K2ZrBr5I (I4mm)

K2ZrBr5I was derived from Cs2ZrBr5I (I4mm) by replacing Cs by K.

We optimised the atoms and lattice with plane-wave HSE06 in our DFT code, keeping the symmetry. We then ran G0W0@PBE (ABINIT) on the result. For comparison we relaxed it with r2SCAN (our DFT code) and the machine-learned potential PET-MAD-S 1.6.

Computing times, on virtual CPUs of a shared AMD EPYC server
Method | k-points | One run
HSE06 (our DFT code) | 4×4×4 | 1.7 min on 2 CPUs
r2SCAN (our DFT code) | 4×4×4 | 53 s on 1 CPU
r2SCAN+rVV10 (VASP) | 4×4×4 | not given
TASK (GPAW) | 4×4×4 | not given
DD-RSH-CAM (VASP) | 2×2×2 | not given
G0W0@PBE (ABINIT) | 2×2×2 | not given
evGW@r2SCAN (VASP) | 2×2×2 | not given
PET-MAD-S 1.6 | n/a | under 1 s on 1 CPU
One run is the wall time to compute the 9-atom cell from scratch, at fixed geometry with those k-points, plus any analysis of its bands, orbitals and charges, which differs between methods. One run of DD-RSH-CAM (VASP) leaves out the run for its permittivity.

A machine-learned potential finds that this structure, once disturbed, distorts and gains at least 14 meV per atom. The G0W0@PBE gap is rough, as its k-mesh is coarse. Spin-orbit coupling is left out of the properties listed below, though the crystal holds I. The formation energy's elemental references include the Br2 molecule and the I2 molecule.

Method | Band gap (eV) | Formation energy (eV/atom) | Volume per atom (Å³) | Highest TO phonon at Γ (cm⁻¹)
HSE06 | 3.45 | −1.741 | 37.78 | 232
G0W0@PBE | 4.52 | n/a | n/a | n/a
r2SCAN | 2.67 | −1.868 | 36.00 | 232
PET-MAD-S 1.6 | n/a | −1.875 | 35.16 | 230

evGW@r2SCAN tends to overestimate gaps. The self-consistent evGW@r2SCAN in the program VASP gives a band gap of 5.67 eV.

At 0 K, HSE06 finds a vibration that is very soft or unstable.

The crystal is tetragonal (I4mm). Its primitive cell in POSCAR format:
K2ZrBr5I
1.0
-3.8116 -5.8514 -3.8116
3.8116 -5.8514 3.8116
-3.8116 5.8514 3.8116
Br Zr I K
5 1 1 2
Direct
0.9662 0.9662 0
0.9772 0.4921 0
0.9772 0.9772 0.485
0.4921 0.9772 0
0.4921 0.4921 0.515
0.742 0.742 0
0.493 0.493 0
0.5445 0.0445 0.5
0.0445 0.5445 0.5